Relaxed structures: CuInSe2

In CuInSe2, one In atom in 8 was replaced by Zn, Cd or Hg. All runs used one cell of 32 atoms, in which the atoms and the lattice relaxed.

Cd substituting for In in CuInSe2 (I-42d), 1 in 8, relaxed in r2SCAN (VASP):
{"group": "I-4", "cell": {"a": 8.182, "c": 23.44}, "sites": [["Cd", "2b", 0, 0, 0.5], ["Cu", "4e", 0, 0, 0.2516], ["Cu", "4f", 0, 0.5, 0.501], ["Cu", "8g", 0.2469, 0.2505, 0.8748], ["In", "2a", 0, 0, 0], ["In", "2c", 0, 0.5, 0.25], ["In", "2d", 0, 0.5, 0.75], ["In", "8g", 0.2455, 0.2518, 0.6239], ["Se", "8g", 0.0138, 0.2328, 0.8115], ["Se", "8g", 0.0145, 0.7347, 0.0626], ["Se", "8g", 0.0149, 0.2362, 0.3134], ["Se", "8g", 0.0174, 0.7329, 0.5631]]}

Hg substituting for In in CuInSe2 (I-42d), 1 in 8, relaxed in r2SCAN (VASP):
{"group": "I-4", "cell": {"a": 8.187, "c": 23.445}, "sites": [["Cu", "4e", 0, 0, 0.2519], ["Cu", "4f", 0, 0.5, 0.5011], ["Cu", "8g", 0.2462, 0.2504, 0.8746], ["Hg", "2b", 0, 0, 0.5], ["In", "2a", 0, 0, 0], ["In", "2c", 0, 0.5, 0.25], ["In", "2d", 0, 0.5, 0.75], ["In", "8g", 0.2458, 0.2519, 0.6239], ["Se", "8g", 0.0135, 0.2324, 0.8112], ["Se", "8g", 0.0144, 0.7348, 0.0626], ["Se", "8g", 0.0149, 0.2365, 0.3135], ["Se", "8g", 0.0182, 0.7306, 0.5636]]}

Hg substituting for In in CuInSe2 (I-42d), 1 in 8, relaxed in PBEsol (Quantum ESPRESSO):
{"group": "I-4", "cell": {"a": 8.117, "c": 23.274}, "sites": [["Cu", "4e", 0, 0, 0.2521], ["Cu", "4f", 0, 0.5, 0.5009], ["Cu", "8g", 0.2459, 0.2494, 0.8744], ["Hg", "2b", 0, 0, 0.5], ["In", "2a", 0, 0, 0], ["In", "2c", 0, 0.5, 0.25], ["In", "2d", 0, 0.5, 0.75], ["In", "8g", 0.2454, 0.2519, 0.6238], ["Se", "8g", 0.0153, 0.2302, 0.8112], ["Se", "8g", 0.0165, 0.7325, 0.0625], ["Se", "8g", 0.0171, 0.2344, 0.3136], ["Se", "8g", 0.0209, 0.73, 0.5632]]}
